Relaxed structures: YNbO4

In YNbO4, every Y atom was replaced by Sc, Ti or La. Each began in the structure of YNbO4, and the atoms and the lattice relaxed within its symmetry.

ScNbO4 (P-4m2), unstable to distortion according to a learned potential, relaxed in PBE (GPAW):
{"group": "P-4m2", "cell": {"a": 3.507, "c": 5.255}, "sites": [["Nb", "1c", 0.5, 0.5, 0.5], ["O", "2g", 0, 0.5, 0.3298], ["O", "2g", 0, 0.5, 0.798], ["Sc", "1a", 0, 0, 0]]}

TiNbO4 (P-4m2), spin-polarized, unstable to distortion according to a learned potential, relaxed in PBE (GPAW):
{"group": "P-4m2", "cell": {"a": 3.476, "c": 5.227}, "sites": [["Nb", "1c", 0.5, 0.5, 0.5], ["O", "2g", 0, 0.5, 0.3285], ["O", "2g", 0, 0.5, 0.8243], ["Ti", "1a", 0, 0, 0]]}
